Relaxed structures: Ga3AlAs4

In Ga3AlAs4, every As atom was replaced by P or Sb. Each began in the structure of Ga3AlAs4, and the atoms and the lattice relaxed within its symmetry.

Ga3AlAs4 (Pmm2), relaxed in r2SCAN (our DFT code):
{"group": "Pmm2", "cell": {"a": 4.011, "b": 8.025, "c": 5.663}, "sites": [["Al", "1d", 0.5, 0.5, 0.4991], ["As", "1a", 0, 0, 0.2507], ["As", "1b", 0, 0.5, 0.2499], ["As", "2h", 0.5, 0.2501, 0.7497], ["Ga", "1c", 0.5, 0, 0.5008], ["Ga", "2g", 0, 0.2494, 0]]}

Ga3AlAs4 (Pmm2), relaxed in BEEF-vdW (VASP):
{"group": "Pmm2", "cell": {"a": 4.081, "b": 8.166, "c": 5.759}, "sites": [["Al", "1d", 0.5, 0.5, 0.4994], ["As", "1a", 0, 0, 0.2497], ["As", "1b", 0, 0.5, 0.2527], ["As", "2h", 0.5, 0.2512, 0.7488], ["Ga", "1c", 0.5, 0, 0.5005], ["Ga", "2g", 0, 0.2503, 0]]}

Ga3AlP4 (Pmm2), relaxed in r2SCAN (our DFT code):
{"group": "Pmm2", "cell": {"a": 3.861, "b": 7.725, "c": 5.455}, "sites": [["Al", "1d", 0.5, 0.5, 0.4995], ["Ga", "1c", 0.5, 0, 0.5004], ["Ga", "2g", 0, 0.2493, 0], ["P", "1a", 0, 0, 0.2507], ["P", "1b", 0, 0.5, 0.2494], ["P", "2h", 0.5, 0.2498, 0.75]]}

Ga3AlP4 (Pmm2), relaxed in BEEF-vdW (VASP):
{"group": "Pmm2", "cell": {"a": 3.9, "b": 7.803, "c": 5.51}, "sites": [["Al", "1d", 0.5, 0.5, 0.4993], ["Ga", "1c", 0.5, 0, 0.5006], ["Ga", "2g", 0, 0.25, 0.0001], ["P", "1a", 0, 0, 0.25], ["P", "1b", 0, 0.5, 0.2521], ["P", "2h", 0.5, 0.2511, 0.749]]}

Ga3AlSb4 (Pmm2), relaxed in r2SCAN (our DFT code):
{"group": "Pmm2", "cell": {"a": 4.347, "b": 8.699, "c": 6.134}, "sites": [["Al", "1d", 0.5, 0.5, 0.4993], ["Ga", "1c", 0.5, 0, 0.5007], ["Ga", "2g", 0, 0.2488, 0.0001], ["Sb", "1a", 0, 0, 0.2513], ["Sb", "1b", 0, 0.5, 0.2475], ["Sb", "2h", 0.5, 0.249, 0.7505]]}

Ga3AlSb4 (Pmm2), relaxed in BEEF-vdW (VASP):
{"group": "Pmm2", "cell": {"a": 4.43, "b": 8.866, "c": 6.237}, "sites": [["Al", "1d", 0.5, 0.5, 0.4997], ["Ga", "1c", 0.5, 0, 0.5004], ["Ga", "2g", 0, 0.2497, 0.0001], ["Sb", "1a", 0, 0, 0.2501], ["Sb", "1b", 0, 0.5, 0.2503], ["Sb", "2h", 0.5, 0.2501, 0.7497]]}

Ga3AlP4 (Pmm2), held on the lattice of Ga3AlAs4, relaxed in r2SCAN (our DFT code):
{"group": "Pmm2", "cell": {"a": 4.011, "b": 8.025, "c": 5.663}, "sites": [["Al", "1d", 0.5, 0.5, 0.4993], ["Ga", "1c", 0.5, 0, 0.5006], ["Ga", "2g", 0, 0.2495, 0], ["P", "1a", 0, 0, 0.2504], ["P", "1b", 0, 0.5, 0.2505], ["P", "2h", 0.5, 0.2501, 0.7496]]}

Ga3AlP4 (Pmm2), held on the lattice of Ga3AlAs4, relaxed in PBEsol (our DFT code):
{"group": "Pmm2", "cell": {"a": 4.007, "b": 8.019, "c": 5.653}, "sites": [["Al", "1d", 0.5, 0.5, 0.4994], ["Ga", "1c", 0.5, 0, 0.5005], ["Ga", "2g", 0, 0.2494, 0], ["P", "1a", 0, 0, 0.2506], ["P", "1b", 0, 0.5, 0.2498], ["P", "2h", 0.5, 0.2498, 0.7498]]}

Ga3AlP4 (Pmm2), held on the lattice of Ga3AlAs4, relaxed in BEEF-vdW (VASP):
{"group": "Pmm2", "cell": {"a": 4.082, "b": 8.166, "c": 5.76}, "sites": [["Al", "1d", 0.5, 0.5, 0.4999], ["Ga", "1c", 0.5, 0, 0.5], ["Ga", "2g", 0, 0.2506, 0.9999], ["P", "1a", 0, 0, 0.2493], ["P", "1b", 0, 0.5, 0.2542], ["P", "2h", 0.5, 0.2517, 0.7484]]}
